Relaxed structures: IrNi7Ge2Si6

Biaxial strain was applied to IrNi7Ge2Si6 in the (001) plane. Positive strain is tensile. Indices refer to the conventional cell of the ordered crystal (Pm). The atoms and the rest of the lattice relaxed, so that the only stress is the imposed one.

IrNi7Ge2Si6 (Pm), +1% biaxial strain in the (001) plane, relaxed in PBE:
{"group": "Pm", "cell": {"a": 5.331, "b": 3.431, "c": 11.415, "beta": 90.29}, "sites": [["Ge", "1a", 0.3149, 0, 0.454], ["Ge", "1b", 0.6804, 0.5, 0.0497], ["Ir", "1b", 0.0108, 0.5, 0.9021], ["Ni", "1a", 0.0069, 0, 0.1033], ["Ni", "1a", 0.4859, 0, 0.1613], ["Ni", "1a", 0.493, 0, 0.6534], ["Ni", "1a", 0.9871, 0, 0.5932], ["Ni", "1b", 0.5063, 0.5, 0.8413], ["Ni", "1b", 0.5154, 0.5, 0.3413], ["Ni", "1b", 0.9945, 0.5, 0.4046], ["Si", "1a", 0.3217, 0, 0.9605], ["Si", "1a", 0.8168, 0, 0.7841], ["Si", "1a", 0.8188, 0, 0.2919], ["Si", "1b", 0.181, 0.5, 0.2142], ["Si", "1b", 0.1831, 0.5, 0.7024], ["Si", "1b", 0.6833, 0.5, 0.5425]]}

IrNi7Ge2Si6 (Pm), +2% biaxial strain in the (001) plane, relaxed in PBE:
{"group": "Pm", "cell": {"a": 5.384, "b": 3.465, "c": 11.301, "beta": 90.35}, "sites": [["Ge", "1a", 0.3143, 0, 0.4529], ["Ge", "1b", 0.6803, 0.5, 0.0504], ["Ir", "1b", 0.0109, 0.5, 0.9025], ["Ni", "1a", 0.0079, 0, 0.1032], ["Ni", "1a", 0.4858, 0, 0.1614], ["Ni", "1a", 0.4936, 0, 0.6539], ["Ni", "1a", 0.987, 0, 0.5926], ["Ni", "1b", 0.5059, 0.5, 0.841], ["Ni", "1b", 0.5158, 0.5, 0.3414], ["Ni", "1b", 0.9936, 0.5, 0.4049], ["Si", "1a", 0.321, 0, 0.9593], ["Si", "1a", 0.8174, 0, 0.7852], ["Si", "1a", 0.8186, 0, 0.2928], ["Si", "1b", 0.1814, 0.5, 0.2136], ["Si", "1b", 0.183, 0.5, 0.7013], ["Si", "1b", 0.6834, 0.5, 0.5436]]}

IrNi7Ge2Si6 (Pm), +3% biaxial strain in the (001) plane, relaxed in PBE:
{"group": "Pm", "cell": {"a": 5.437, "b": 3.499, "c": 11.181, "beta": 90.4}, "sites": [["Ge", "1a", 0.3136, 0, 0.4518], ["Ge", "1b", 0.6803, 0.5, 0.0513], ["Ir", "1b", 0.011, 0.5, 0.9028], ["Ni", "1a", 0.0091, 0, 0.1031], ["Ni", "1a", 0.4857, 0, 0.1616], ["Ni", "1a", 0.4942, 0, 0.6545], ["Ni", "1a", 0.9868, 0, 0.592], ["Ni", "1b", 0.5054, 0.5, 0.8407], ["Ni", "1b", 0.5161, 0.5, 0.3416], ["Ni", "1b", 0.9926, 0.5, 0.405], ["Si", "1a", 0.3204, 0, 0.9581], ["Si", "1a", 0.8178, 0, 0.7863], ["Si", "1a", 0.8183, 0, 0.2937], ["Si", "1b", 0.1821, 0.5, 0.2126], ["Si", "1b", 0.1829, 0.5, 0.7], ["Si", "1b", 0.6836, 0.5, 0.545]]}

IrNi7Ge2Si6 (Pm), +3% biaxial strain in the (001) plane, other dimensions held, relaxed in PBE:
{"group": "Pm", "cell": {"a": 5.437, "b": 3.499, "c": 11.525, "beta": 90.24}, "sites": [["Ge", "1a", 0.3128, 0, 0.4541], ["Ge", "1b", 0.6818, 0.5, 0.0492], ["Ir", "1b", 0.009, 0.5, 0.9014], ["Ni", "1a", 0.0094, 0, 0.104], ["Ni", "1a", 0.4875, 0, 0.1601], ["Ni", "1a", 0.4972, 0, 0.6532], ["Ni", "1a", 0.9892, 0, 0.5945], ["Ni", "1b", 0.504, 0.5, 0.842], ["Ni", "1b", 0.5135, 0.5, 0.3419], ["Ni", "1b", 0.9917, 0.5, 0.4033], ["Si", "1a", 0.3166, 0, 0.9596], ["Si", "1a", 0.8162, 0, 0.2917], ["Si", "1a", 0.817, 0, 0.7854], ["Si", "1b", 0.1833, 0.5, 0.2138], ["Si", "1b", 0.1848, 0.5, 0.703], ["Si", "1b", 0.6861, 0.5, 0.5428]]}
